Computed properties of MgCdTi2N4 (Pc)

This crystal was derived from ZnTiN2 (Pna21) by replacing Zn by Cd, then replacing 50% of the Cd by Mg in an ordered pattern.

Method
HSE06: hybrid DFT (VASP), gave the structure
r2SCAN: meta-GGA DFT (VASP), relaxed for itself
PET-OMat-S+D3(BJ): machine-learned potential, relaxed for itself

Computing times, on virtual CPUs of a shared Intel Xeon server
Method | k-points | One run
HSE06 (VASP) | 3×3×3 | 19 min on 16 CPUs
r2SCAN (VASP) | 4×4×4 | 2.8 min on 4 CPUs
SCAN (VASP) | 4×4×4 | 13 min on 1 CPU
TASK (VASP) | 4×4×4 | 42 min on 1 CPU
DD-RSH-CAM (VASP) | 2×2×3 | 5.3 min on 12 CPUs
PET-OMat-S+D3(BJ) | n/a | under 1 s on 1 CPU
One run is the wall time to compute the 16-atom cell from scratch, at fixed geometry with those k-points, plus any analysis of its bands, orbitals and charges, which differs between methods. One run of DD-RSH-CAM (VASP) leaves out the run for its permittivity. Semilocal runs correct the energies, forces and stresses of HSE06 (VASP) for a coarse k-mesh, and a single run's time leaves them out.

The HSE06 k-mesh is coarse, which can put its gap about 0.1 eV off.

Structure
{"space_group": "Pc (No. 7)", "abc_angstrom": [5.325, 5.786, 8.618], "angles": [90, 128.01, 90], "sites": [["N", "2a", 0.76, 0.1741, 0.9036], ["N", "2a", 0.4668, 0.2912, 0.1099], ["N", "2a", 0.2377, 0.1447, 0.3464], ["N", "2a", 0.065, 0.6499, 0.1408], ["Ti", "2a", 0.3734, 0.1699, 0.8734], ["Ti", "2a", 0.1259, 0.3229, 0.1256], ["Mg", "2a", 0.8731, 0.162, 0.3775], ["Cd", "2a", 0.6186, 0.6628, 0.1228]]}

Mg has 4 N at 2.09 to 2.13 Å; Ti has 4 N at 1.90 to 1.94 Å; Cd has 4 N at 2.25 to 2.29 Å.

Properties
Property | HSE06 | r2SCAN | PET-OMat-S+D3(BJ)
Band gap (eV) | 3.40 | 2.61 | n/a
Formation energy (eV/atom) | −1.109 | −1.214 | −1.072
Volume per atom (Å³) | 13.07 | 13.18 | 13.08
Bulk modulus (GPa) | n/a | n/a | 145
Harmonic-mean electron mass (m_e) | n/a | 1.328 | n/a
Harmonic-mean hole mass (m_e) | n/a | 1.04 | n/a

In HSE06 the gap is indirect.

Stability
At 0 K, PET-OMat-S+D3(BJ) finds no imaginary vibration in a supercell of 32 atoms.